Computed properties of V4C2SSe (P-6m2)

V4C2SSe was modelled from Ti4C2SSe (P-6m2) by replacing Ti by V.

How was it computed?
The geometry is from r2SCAN (our DFT code, 500 eV cutoff) under symmetry constraints. Values from the hybrid HSE06 (our DFT code) follow a separate relaxation.

Computing times, on virtual CPUs of a shared AMD EPYC server
Method | k-points | One run
r2SCAN (our DFT code) | 13×13×3 | 41 s on 1 CPU
r2SCAN+SOC (our DFT code) | 13×13×3 | 90 s on 1 CPU
HSE06 (our DFT code) | 11×11×3 | 53 s on 4 CPUs
HSE03+SOC (our DFT code) | 11×11×3 | 2.4 min on 16 CPUs
PBEsol+DMFT (w2dynamics) | 18×18×6 | not given
One run is the wall time to compute the 8-atom cell from scratch, at fixed geometry with those k-points, plus any analysis of its bands, orbitals and charges, which differs between methods. DMFT's k-points and times are for primitive cells, which can have fewer atoms, and one run covers its bands and all the iterations of its loop.

The formation energy's elemental references include diamond-cubic C and the S8 molecule. The resistivity is only the part that phonons cause in a perfect, ordered crystal, by the Boltzmann equation with harmonic phonons and no thermal expansion. In tests, half of 74 compounds measured 1.1 to 2 times r2SCAN's value, or 1.2 to 2.1 times PBEsol's, in part from their defects. A quarter measured more, carbides often several times as much, and a few about a third less than was computed. With a mean free path under about 3 nm a real metal's resistivity begins to saturate. That is left out, and may be why PBEsol puts titanium's and vanadium's about 25% high. Vanadium's is 60% high in r2SCAN, which makes its coupling too strong. The mean over directions is the inverse of the mean conductivity, and is near a polycrystal's value. HSE06 tends to make a metal's bands too wide and its moments too large, so a GGA is often nearer to measurement.

Where are the atoms?
{"space_group": "P-6m2 (No. 187)", "abc_angstrom": [3.158, 3.158, 10.852], "angles": [90, 90, 120], "sites": [["C", "2h", 0.3333, 0.6667, 0.2564], ["S", "1b", 0, 0, 0.5], ["V", "2i", 0.6667, 0.3333, 0.3486], ["V", "2g", 0, 0, 0.1697], ["Se", "1e", 0.6667, 0.3333, 0]]}

What does the calculation predict?
Formation energy (eV/atom): r2SCAN gives −0.781, HSE06 gives −0.776
Volume per atom (Å³): r2SCAN gives 11.72, HSE06 gives 11.59
Resistivity from phonons at 300 K (mean over directions), in μΩ cm: r2SCAN gives 53.4
Bulk modulus (GPa): HSE06 gives 206

It has no band gap in r2SCAN, and the states at the Fermi level are mainly V d. It has none in HSE06 or HSE03+SOC either. VdW-DF2 in the program VASP disagrees on the volume per atom, giving 12.82 Å³. PBEsol in our DFT code disagrees on the resistivity from phonons at 300 K (mean over directions), giving 39.0 μΩ cm. Dynamical mean-field theory (PBEsol+DMFT in w2dynamics; U = 4.9 eV and J = 0.64 eV on V d; a static U of 3 eV on S p and 3 eV on Se p) describes the paramagnet at 600 K. Such results depend on U and J, and some true Mott insulators stay metals. The paramagnet is a Fermi liquid. It has a mass enhancement of 1.3 and no large unscreened d moment.

What is known of its stability?
At 0 K, r2SCAN finds no imaginary vibration in a supercell of 400 atoms.